Relaxed structures: Ni3Cu4

One point defect at a time was put into Ni3Cu4: Ni vacancy (next to 8 Cu and 4 Ni); Ni-on-Cu antisite (site 1 of 2); Cu vacancy (site 2 of 2). The perfect cell has 35 atoms. Its lattice was held, and the atoms relaxed.

A neutral Ni vacancy (next to 8 Cu and 4 Ni) in Ni3Cu4 (I4/mmm), 35-atom cell, spin-polarized, relaxed in r2SCAN:
{"group": "I4/m", "cell": {"a": 5.574, "c": 24.762}, "sites": [["Cu", "4e", 0, 0, 0.1434], ["Cu", "4e", 0, 0, 0.4292], ["Cu", "16i", 0.0983, 0.2972, 0.0694], ["Cu", "16i", 0.1007, 0.3004, 0.3564], ["Ni", "4e", 0, 0, 0.2839], ["Ni", "8h", 0.0981, 0.2998, 0.5], ["Ni", "16i", 0.0999, 0.2999, 0.2164]]}

A neutral Ni vacancy (next to 8 Cu and 4 Ni) in Ni3Cu4 (I4/mmm), 35-atom cell, spin-polarized, relaxed in PBEsol:
{"group": "I4/m", "cell": {"a": 5.549, "c": 24.683}, "sites": [["Cu", "4e", 0, 0, 0.1435], ["Cu", "4e", 0, 0, 0.4292], ["Cu", "16i", 0.0983, 0.2971, 0.0695], ["Cu", "16i", 0.1006, 0.3005, 0.3562], ["Ni", "4e", 0, 0, 0.2842], ["Ni", "8h", 0.0986, 0.3001, 0.5], ["Ni", "16i", 0.0999, 0.2999, 0.2161]]}

A neutral Ni-on-Cu antisite (site 1 of 2) in Ni3Cu4 (I4/mmm), 35-atom cell, spin-polarized, relaxed in r2SCAN:
{"group": "I4", "cell": {"a": 5.574, "c": 24.762}, "sites": [["Cu", "2a", 0, 0, 0.0294], ["Cu", "2a", 0, 0, 0.1709], ["Cu", "2a", 0, 0, 0.4556], ["Cu", "8c", 0.0994, 0.2989, 0.6712], ["Cu", "8c", 0.1, 0.3, 0.5293], ["Cu", "8c", 0.1, 0.3001, 0.9557], ["Cu", "8c", 0.1016, 0.3001, 0.2441], ["Ni", "2a", 0, 0, 0.3165], ["Ni", "2a", 0, 0, 0.6001], ["Ni", "2a", 0, 0, 0.7454], ["Ni", "2a", 0, 0, 0.8834], ["Ni", "8c", 0.0993, 0.2993, 0.8158], ["Ni", "8c", 0.0998, 0.3001, 0.1002], ["Ni", "8c", 0.0999, 0.3002, 0.3833]]}

A neutral Ni-on-Cu antisite (site 1 of 2) in Ni3Cu4 (I4/mmm), 35-atom cell, spin-polarized, relaxed in PBEsol:
{"group": "I4", "cell": {"a": 5.549, "c": 24.683}, "sites": [["Cu", "2a", 0, 0, 0.2555], ["Cu", "2a", 0, 0, 0.8292], ["Cu", "2a", 0, 0, 0.9711], ["Cu", "8c", 0.0995, 0.2989, 0.4713], ["Cu", "8c", 0.0999, 0.3, 0.7555], ["Cu", "8c", 0.0999, 0.3001, 0.3292], ["Cu", "8c", 0.1018, 0.3002, 0.0443], ["Ni", "2a", 0, 0, 0.1161], ["Ni", "2a", 0, 0, 0.4], ["Ni", "2a", 0, 0, 0.5453], ["Ni", "2a", 0, 0, 0.6837], ["Ni", "8c", 0.0995, 0.2994, 0.6157], ["Ni", "8c", 0.0997, 0.3, 0.9002], ["Ni", "8c", 0.0998, 0.3002, 0.1836]]}

A neutral Cu vacancy (site 2 of 2) in Ni3Cu4 (I4/mmm), 35-atom cell, spin-polarized, relaxed in r2SCAN:
{"group": "I4", "cell": {"a": 5.574, "c": 24.762}, "sites": [["Cu", "2a", 0, 0, 0.1701], ["Cu", "2a", 0, 0, 0.4567], ["Cu", "2a", 0, 0, 0.744], ["Cu", "8c", 0.0987, 0.2984, 0.957], ["Cu", "8c", 0.0994, 0.3001, 0.6698], ["Cu", "8c", 0.1002, 0.3, 0.2441], ["Cu", "8c", 0.1038, 0.3027, 0.5292], ["Ni", "2a", 0, 0, 0.3169], ["Ni", "2a", 0, 0, 0.5987], ["Ni", "2a", 0, 0, 0.8845], ["Ni", "8c", 0.098, 0.2963, 0.0987], ["Ni", "8c", 0.1003, 0.3, 0.8169], ["Ni", "8c", 0.101, 0.3, 0.3843]]}

A neutral Cu vacancy (site 2 of 2) in Ni3Cu4 (I4/mmm), 35-atom cell, spin-polarized, relaxed in PBEsol:
{"group": "I4", "cell": {"a": 5.549, "c": 24.683}, "sites": [["Cu", "2a", 0, 0, 0.2566], ["Cu", "2a", 0, 0, 0.5442], ["Cu", "2a", 0, 0, 0.9703], ["Cu", "8c", 0.0986, 0.2983, 0.7568], ["Cu", "8c", 0.0993, 0.3001, 0.4699], ["Cu", "8c", 0.1002, 0.3, 0.0443], ["Cu", "8c", 0.1045, 0.3028, 0.3291], ["Ni", "2a", 0, 0, 0.1166], ["Ni", "2a", 0, 0, 0.3987], ["Ni", "2a", 0, 0, 0.6848], ["Ni", "8c", 0.098, 0.2964, 0.8987], ["Ni", "8c", 0.1003, 0.3, 0.6165], ["Ni", "8c", 0.101, 0.3001, 0.1846]]}
